Hexagonal Sr2Au3Al6 from first principles

The starting structure is a calculated one from the Alexandria database (agm005618626).

How was it computed?
Structure relaxed by r2SCAN in our DFT code. Also run on that structure: the hybrid HSE06 (our DFT code). Relaxed separately: PBEsol (our DFT code) and the machine-learned potential PET-OMAD-S.

Computing times, on virtual CPUs of a shared AMD EPYC server
Method | k-points | One run
r2SCAN (our DFT code) | 5×5×8 | 56 s on 1 CPU
r2SCAN (VASP) | 5×5×8 | not given
PBEsol (our DFT code) | 5×5×8 | 32 s on 1 CPU
r2SCAN+SOC (our DFT code) | 5×5×8 | 54 s on 2 CPUs
HSE06 (our DFT code) | 5×5×8 | 58 s on 6 CPUs
PET-OMAD-S | n/a | under 1 s on 1 CPU
One run is the wall time to compute the 11-atom cell from scratch, at fixed geometry with those k-points, plus any analysis of its bands, orbitals and charges, which differs between methods.

HSE06 tends to make a metal's bands too wide and its moments too large, so a GGA is often nearer to measurement. The density of states is a broadened average over interpolated bands, and can be 20% or more from the value at the Fermi level itself.

Where are the atoms?
The crystal is hexagonal (P-62m). Its primitive cell in POSCAR format:
Sr2Au3Al6
1.0
7.927 0 0
-3.9635 6.865 0
0 0 4.3139
Al Sr Au
6 2 3
Direct
0.1911 0 0
0.8089 0.8089 0
0 0.1911 0
0.7028 0 0.5
0.2972 0.2972 0.5
0 0.7028 0.5
0.3333 0.6667 0
0.6667 0.3333 0
0.3691 0 0.5
0.6309 0.6309 0.5
0 0.3691 0.5

What is known of its stability?
At 0 K, PBEsol finds no imaginary vibration at the zone centre.

What does the calculation predict?
Property | r2SCAN | HSE06 | PBEsol | PET-OMAD-S
Formation energy (eV/atom) | −0.564 | n/a | −0.521 | −0.516
Volume per atom (Å³) | 21.34 | n/a | 20.98 | 20.86
Bulk modulus (GPa) | n/a | n/a | 74 | 70
Density of states within 0.4 eV of E_F (states/eV per atom) | 0.40 | 0.36 | 0.43 | n/a
Shear modulus (GPa) | n/a | n/a | 28 | 30
Debye temperature from elasticity (K) | n/a | n/a | 247 | 254
Highest phonon at Γ (cm⁻¹) | n/a | n/a | 362 | 361

It has no band gap in r2SCAN. It has none in HSE06 either.